Crystal record: Sc4NiPt3Cu4Sn4 (P-43m)

Sc4NiPt3Cu4Sn4 was derived from ScCoCuSn (F-43m) by replacing Co by Pt, then replacing 25% of the Pt by Ni in an ordered pattern.

Structure relaxed by r2SCAN in the program VASP. Relaxed separately: PBEsol (VASP).

Computing times, on virtual CPUs of a shared Intel Xeon server
Method | k-points | One run
r2SCAN (VASP) | 5×5×5 | 2.8 min on 6 CPUs
PBEsol (VASP) | 5×5×5 | 2.4 min on 2 CPUs
One run is the wall time to compute the 16-atom cell from scratch, at fixed geometry with those k-points, plus any analysis of its bands, orbitals and charges, which differs between methods.

In a related crystal, the refractive index at 589 nm still moved on a denser k-mesh. The properties listed below are for a state with no moment on Ni. Optical values are for the mean permittivity over polarisations, from direct transitions, broadened by 0.1 eV or more, and lack excitons, local fields and phonons. They have a k-mesh of their own (8×8×8), which can leave them a few per cent off. Free electrons have Gaussian fillings of 0.2 eV here, and an assumed damping of 0.1 eV. In tests on known metals, the reflectance of orange or red light was typically 5 points off, but up to 30 in coloured ones such as copper and gold. In tests on known crystals, the index and extinction at 193 nm were typically 0.1 off, and at times 0.6. The density of states is a broadened average over interpolated bands, and can be 20% or more from the value at the Fermi level itself.

Cubic, P-43m (No. 215), with a = 6.436 Å
Sc 4e (0.252, 0.252, 0.252)
Ni 1b (1/2, 1/2, 1/2)
Pt 3d (0, 0, 1/2)
Cu 1a (0, 0, 0), 3c (0, 1/2, 1/2)
Sn 4e (0.257, 0.257, 0.743)

Formation energy (eV/atom): r2SCAN gives −0.648, PBEsol gives −0.652
Volume per atom (Å³): r2SCAN gives 16.66, PBEsol gives 16.33
Reflectance at 589 nm (%): r2SCAN gives 58.2, PBEsol gives 55.8
Refractive index at 589 nm: r2SCAN gives 2.73, PBEsol gives 2.50
Extinction coefficient at 193 nm: r2SCAN gives 2.39, PBEsol gives 2.45
Density of states within 0.4 eV of E_F (states/eV per atom): r2SCAN gives 0.33, PBEsol gives 0.36

It has no band gap in r2SCAN.